Relaxed structures: Rb2SrCaAsP

A uniaxial stress strained Rb2SrCaAsP along [100]. Positive strain is tensile. Indices refer to the conventional cell of the ordered crystal (Pm). On the tetragonal axes of the simpler crystal in which P and As aren't told apart, [100] is of the type <001>. The atoms and the rest of the lattice relaxed, so that the only stress is the imposed one.

Rb2SrCaAsP (Pm), relaxed in HSE06 (VASP):
{"group": "Pm", "cell": {"a": 7.89, "b": 5.262, "c": 10.522, "beta": 90.15}, "sites": [["As", "1a", 0.8086, 0, 0.249], ["As", "1b", 0.1919, 0.5, 0.5007], ["Ca", "1b", 0.002, 0.5, 0.2463], ["Ca", "1b", 0.9978, 0.5, 0.7538], ["P", "1a", 0.8189, 0, 0.7502], ["P", "1b", 0.1805, 0.5, 0.0002], ["Rb", "1a", 0.3735, 0, 0.2528], ["Rb", "1a", 0.3852, 0, 0.7469], ["Rb", "1b", 0.6144, 0.5, 0.0027], ["Rb", "1b", 0.6269, 0.5, 0.4976], ["Sr", "1a", 0.0021, 0, 0.9972], ["Sr", "1a", 0.9981, 0, 0.5027]]}

Rb2SrCaAsP (Pm), relaxed in PBEsol (VASP):
{"group": "Pm", "cell": {"a": 7.789, "b": 5.206, "c": 10.411, "beta": 90.13}, "sites": [["As", "1a", 0.8071, 0, 0.2489], ["As", "1b", 0.1933, 0.5, 0.5007], ["Ca", "1b", 0.0022, 0.5, 0.2463], ["Ca", "1b", 0.9976, 0.5, 0.7538], ["P", "1a", 0.8172, 0, 0.7503], ["P", "1b", 0.1823, 0.5, 0.0001], ["Rb", "1a", 0.3726, 0, 0.2525], ["Rb", "1a", 0.384, 0, 0.7473], ["Rb", "1b", 0.6156, 0.5, 0.0024], ["Rb", "1b", 0.6278, 0.5, 0.4979], ["Sr", "1a", 0.0023, 0, 0.9972], ["Sr", "1a", 0.9979, 0, 0.5027]]}

Rb2SrCaAsP (Pm), relaxed in r2SCAN (VASP):
{"group": "Pm", "cell": {"a": 7.886, "b": 5.258, "c": 10.514, "beta": 90.12}, "sites": [["As", "1a", 0.8086, 0, 0.249], ["As", "1b", 0.1918, 0.5, 0.5006], ["Ca", "1b", 0.0019, 0.5, 0.2465], ["Ca", "1b", 0.998, 0.5, 0.7536], ["P", "1a", 0.8184, 0, 0.7503], ["P", "1b", 0.1811, 0.5, 0.0001], ["Rb", "1a", 0.3732, 0, 0.2521], ["Rb", "1a", 0.3841, 0, 0.7476], ["Rb", "1b", 0.6156, 0.5, 0.002], ["Rb", "1b", 0.6272, 0.5, 0.4982], ["Sr", "1a", 0.0021, 0, 0.9974], ["Sr", "1a", 0.998, 0, 0.5026]]}

Rb2SrCaAsP (Pm), -1.5% uniaxial strain along [100], relaxed in HSE06 (VASP):
{"group": "Pm", "cell": {"a": 7.771, "b": 5.288, "c": 10.574, "beta": 90.14}, "sites": [["As", "1a", 0.81, 0, 0.249], ["As", "1b", 0.1905, 0.5, 0.5006], ["Ca", "1b", 0.002, 0.5, 0.2462], ["Ca", "1b", 0.9979, 0.5, 0.7538], ["P", "1a", 0.8202, 0, 0.7502], ["P", "1b", 0.1792, 0.5, 0.0002], ["Rb", "1a", 0.3729, 0, 0.253], ["Rb", "1a", 0.3851, 0, 0.7467], ["Rb", "1b", 0.6146, 0.5, 0.0029], ["Rb", "1b", 0.6276, 0.5, 0.4974], ["Sr", "1a", 0.0022, 0, 0.9971], ["Sr", "1a", 0.998, 0, 0.5028]]}

Rb2SrCaAsP (Pm), -1.5% uniaxial strain along [100], relaxed in PBEsol (VASP):
{"group": "Pm", "cell": {"a": 7.672, "b": 5.233, "c": 10.464, "beta": 90.11}, "sites": [["As", "1a", 0.8088, 0, 0.249], ["As", "1b", 0.1918, 0.5, 0.5007], ["Ca", "1b", 0.0023, 0.5, 0.2462], ["Ca", "1b", 0.9975, 0.5, 0.7538], ["P", "1a", 0.8187, 0, 0.7504], ["P", "1b", 0.1807, 0.5, 0], ["Rb", "1a", 0.3719, 0, 0.2526], ["Rb", "1a", 0.3838, 0, 0.7471], ["Rb", "1b", 0.6158, 0.5, 0.0026], ["Rb", "1b", 0.6286, 0.5, 0.4977], ["Sr", "1a", 0.0024, 0, 0.9972], ["Sr", "1a", 0.9978, 0, 0.5028]]}

Rb2SrCaAsP (Pm), -1.5% uniaxial strain along [100], relaxed in r2SCAN (VASP):
{"group": "Pm", "cell": {"a": 7.768, "b": 5.283, "c": 10.565, "beta": 90.1}, "sites": [["As", "1a", 0.8101, 0, 0.249], ["As", "1b", 0.1903, 0.5, 0.5006], ["Ca", "1b", 0.002, 0.5, 0.2464], ["Ca", "1b", 0.9979, 0.5, 0.7536], ["P", "1a", 0.8195, 0, 0.7504], ["P", "1b", 0.18, 0.5, 0.9999], ["Rb", "1a", 0.3725, 0, 0.2523], ["Rb", "1a", 0.3834, 0, 0.7476], ["Rb", "1b", 0.6162, 0.5, 0.0021], ["Rb", "1b", 0.6278, 0.5, 0.4981], ["Sr", "1a", 0.0022, 0, 0.9973], ["Sr", "1a", 0.9979, 0, 0.5027]]}

Rb2SrCaAsP (Pm), +1.5% uniaxial strain along [100], relaxed in HSE06 (VASP):
{"group": "Pm", "cell": {"a": 8.008, "b": 5.238, "c": 10.474, "beta": 90.15}, "sites": [["As", "1a", 0.8075, 0, 0.249], ["As", "1b", 0.193, 0.5, 0.5007], ["Ca", "1b", 0.0021, 0.5, 0.2463], ["Ca", "1b", 0.9978, 0.5, 0.7537], ["P", "1a", 0.818, 0, 0.7501], ["P", "1b", 0.1815, 0.5, 0.0002], ["Rb", "1a", 0.3739, 0, 0.2526], ["Rb", "1a", 0.385, 0, 0.747], ["Rb", "1b", 0.6146, 0.5, 0.0027], ["Rb", "1b", 0.6265, 0.5, 0.4977], ["Sr", "1a", 0.002, 0, 0.9973], ["Sr", "1a", 0.9981, 0, 0.5027]]}

Rb2SrCaAsP (Pm), +1.5% uniaxial strain along [100], relaxed in PBEsol (VASP):
{"group": "Pm", "cell": {"a": 7.906, "b": 5.181, "c": 10.36, "beta": 90.14}, "sites": [["As", "1a", 0.8059, 0, 0.2489], ["As", "1b", 0.1946, 0.5, 0.5008], ["Ca", "1b", 0.0023, 0.5, 0.2463], ["Ca", "1b", 0.9975, 0.5, 0.7537], ["P", "1a", 0.8161, 0, 0.7503], ["P", "1b", 0.1835, 0.5, 0.0001], ["Rb", "1a", 0.3731, 0, 0.2523], ["Rb", "1a", 0.384, 0, 0.7475], ["Rb", "1b", 0.6157, 0.5, 0.0023], ["Rb", "1b", 0.6273, 0.5, 0.498], ["Sr", "1a", 0.0023, 0, 0.9973], ["Sr", "1a", 0.9979, 0, 0.5026]]}

Rb2SrCaAsP (Pm), +1.5% uniaxial strain along [100], relaxed in r2SCAN (VASP):
{"group": "Pm", "cell": {"a": 8.005, "b": 5.233, "c": 10.465, "beta": 90.12}, "sites": [["As", "1a", 0.8075, 0, 0.249], ["As", "1b", 0.1929, 0.5, 0.5007], ["Ca", "1b", 0.0019, 0.5, 0.2465], ["Ca", "1b", 0.9979, 0.5, 0.7535], ["P", "1a", 0.8174, 0, 0.7503], ["P", "1b", 0.1821, 0.5, 0.0001], ["Rb", "1a", 0.3738, 0, 0.252], ["Rb", "1a", 0.3841, 0, 0.7478], ["Rb", "1b", 0.6155, 0.5, 0.002], ["Rb", "1b", 0.6265, 0.5, 0.4983], ["Sr", "1a", 0.002, 0, 0.9974], ["Sr", "1a", 0.9981, 0, 0.5025]]}

Rb2SrCaAsP (Pm), +3% uniaxial strain along [100], relaxed in HSE06 (VASP):
{"group": "Pm", "cell": {"a": 8.127, "b": 5.216, "c": 10.43, "beta": 90.16}, "sites": [["As", "1a", 0.8067, 0, 0.2489], ["As", "1b", 0.1938, 0.5, 0.5007], ["Ca", "1b", 0.002, 0.5, 0.2464], ["Ca", "1b", 0.9978, 0.5, 0.7537], ["P", "1a", 0.8174, 0, 0.7501], ["P", "1b", 0.1821, 0.5, 0.0003], ["Rb", "1a", 0.374, 0, 0.2524], ["Rb", "1a", 0.3844, 0, 0.7471], ["Rb", "1b", 0.6153, 0.5, 0.0026], ["Rb", "1b", 0.6264, 0.5, 0.4979], ["Sr", "1a", 0.0019, 0, 0.9973], ["Sr", "1a", 0.9982, 0, 0.5026]]}

Rb2SrCaAsP (Pm), +3% uniaxial strain along [100], relaxed in PBEsol (VASP):
{"group": "Pm", "cell": {"a": 8.023, "b": 5.158, "c": 10.314, "beta": 90.15}, "sites": [["As", "1a", 0.8049, 0, 0.2488], ["As", "1b", 0.1955, 0.5, 0.5008], ["Ca", "1b", 0.0023, 0.5, 0.2464], ["Ca", "1b", 0.9975, 0.5, 0.7537], ["P", "1a", 0.8153, 0, 0.7503], ["P", "1b", 0.1843, 0.5, 0.0001], ["Rb", "1a", 0.3734, 0, 0.2521], ["Rb", "1a", 0.3835, 0, 0.7477], ["Rb", "1b", 0.6162, 0.5, 0.002], ["Rb", "1b", 0.627, 0.5, 0.4982], ["Sr", "1a", 0.0022, 0, 0.9974], ["Sr", "1a", 0.998, 0, 0.5026]]}

Rb2SrCaAsP (Pm), +3% uniaxial strain along [100], relaxed in r2SCAN (VASP):
{"group": "Pm", "cell": {"a": 8.123, "b": 5.211, "c": 10.421, "beta": 90.13}, "sites": [["As", "1a", 0.8067, 0, 0.249], ["As", "1b", 0.1937, 0.5, 0.5007], ["Ca", "1b", 0.002, 0.5, 0.2466], ["Ca", "1b", 0.9979, 0.5, 0.7535], ["P", "1a", 0.8168, 0, 0.7503], ["P", "1b", 0.1828, 0.5, 0.0001], ["Rb", "1a", 0.3742, 0, 0.2518], ["Rb", "1a", 0.3837, 0, 0.7479], ["Rb", "1b", 0.616, 0.5, 0.0018], ["Rb", "1b", 0.6262, 0.5, 0.4985], ["Sr", "1a", 0.002, 0, 0.9975], ["Sr", "1a", 0.9982, 0, 0.5024]]}

Rb2SrCaAsP (Pm), +3% uniaxial strain along [100], other dimensions held, relaxed in HSE06 (VASP):
{"group": "Pm", "cell": {"a": 8.127, "b": 5.262, "c": 10.522, "beta": 90.15}, "sites": [["As", "1a", 0.8088, 0, 0.2491], ["As", "1b", 0.1917, 0.5, 0.5005], ["Ca", "1b", 0.0019, 0.5, 0.2463], ["Ca", "1b", 0.9979, 0.5, 0.7538], ["P", "1a", 0.8201, 0, 0.75], ["P", "1b", 0.1794, 0.5, 0.0004], ["Rb", "1a", 0.374, 0, 0.253], ["Rb", "1a", 0.3852, 0, 0.7463], ["Rb", "1b", 0.6145, 0.5, 0.0033], ["Rb", "1b", 0.6264, 0.5, 0.4973], ["Sr", "1a", 0.0018, 0, 0.9973], ["Sr", "1a", 0.9984, 0, 0.5026]]}

Rb2SrCaAsP (Pm), +3% uniaxial strain along [100], other dimensions held, relaxed in PBEsol (VASP):
{"group": "Pm", "cell": {"a": 8.023, "b": 5.206, "c": 10.41, "beta": 90.13}, "sites": [["As", "1a", 0.8073, 0, 0.249], ["As", "1b", 0.1932, 0.5, 0.5006], ["Ca", "1b", 0.0022, 0.5, 0.2463], ["Ca", "1b", 0.9976, 0.5, 0.7538], ["P", "1a", 0.8183, 0, 0.7501], ["P", "1b", 0.1812, 0.5, 0.0002], ["Rb", "1a", 0.3734, 0, 0.2527], ["Rb", "1a", 0.3843, 0, 0.7468], ["Rb", "1b", 0.6153, 0.5, 0.0029], ["Rb", "1b", 0.6271, 0.5, 0.4976], ["Sr", "1a", 0.002, 0, 0.9973], ["Sr", "1a", 0.9982, 0, 0.5026]]}

Rb2SrCaAsP (Pm), +3% uniaxial strain along [100], other dimensions held, relaxed in r2SCAN (VASP):
{"group": "Pm", "cell": {"a": 8.123, "b": 5.257, "c": 10.514, "beta": 90.12}, "sites": [["As", "1a", 0.8089, 0, 0.2491], ["As", "1b", 0.1916, 0.5, 0.5005], ["Ca", "1b", 0.0018, 0.5, 0.2465], ["Ca", "1b", 0.998, 0.5, 0.7535], ["P", "1a", 0.8195, 0, 0.7502], ["P", "1b", 0.18, 0.5, 0.0002], ["Rb", "1a", 0.3741, 0, 0.2524], ["Rb", "1a", 0.3844, 0, 0.7472], ["Rb", "1b", 0.6153, 0.5, 0.0025], ["Rb", "1b", 0.6263, 0.5, 0.4979], ["Sr", "1a", 0.0018, 0, 0.9974], ["Sr", "1a", 0.9983, 0, 0.5025]]}
